RbVFeO6 (Imma)

This crystal was modelled from RbVMnO6 (Imma; itself made from CsW2O6 by substitution) by replacing Mn by Fe.

The geometry is from LDA (VASP, 520 eV cutoff) under symmetry constraints. Values from the machine-learned potential PET-OMat-S follow a separate relaxation.

Computing times, on virtual CPUs of a shared Intel Xeon (Granite Rapids) server
Method | k-points | One run
LDA (VASP) | 7×7×7 | not given
HSEsol (our DFT code) | 4×4×4 | 4.3 min on 16 CPUs
PET-OMat-S | n/a | under 1 s on 1 CPU
One run is the wall time to compute the 18-atom cell from scratch, at fixed geometry with those k-points, plus any analysis of its bands, orbitals and charges, which differs between methods.

A machine-learned potential finds that this structure, once disturbed, distorts and gains at least 7 meV per atom. The spins were started parallel, and another order may lie lower.

The crystal is orthorhombic (Imma). Its primitive cell in extended XYZ format, in Å:
18
Lattice="-3.4507 -4.8096 -3.3521 3.4507 -4.8096 3.3521 -3.4507 4.8096 3.3521" pbc="T T T"
O -0.453 -3.603 1.286
O -0.453 -1.207 4.639
O -2.998 -3.603 1.286
O -1.725 -1.781 0
O -1.725 -5.43 0
O -3.904 1.207 2.066
O -2.998 -3.603 -1.286
O -1.725 0.62 3.352
O -1.725 -3.028 3.352
O -2.998 -1.207 2.066
O 0.453 -6.016 1.286
O -0.453 -1.207 2.066
V 0 -4.81 0
V 0 0 3.352
Fe -1.725 -2.405 -1.676
Fe -1.725 -2.405 1.676
Rb -5.176 -1.186 0
Rb 1.725 -3.623 3.352

At 0 K, PET-OMat-S finds it unstable, with imaginary vibration at the zone centre (down to 215i cm⁻¹).

Formation energy (eV/atom): LDA gives −1.867
Spin moment per atom (μB): LDA gives 0.24
Volume per atom (Å³): LDA gives 12.36, PET-OMat-S gives 13.69
Bulk modulus (GPa): PET-OMat-S gives 84

It has no band gap in LDA, and the states at the Fermi level are mainly O p. RPBE in our DFT code has no result, as it didn't converge within the allowed steps. r2SCAN in our DFT code has no result, as it didn't converge within the allowed steps.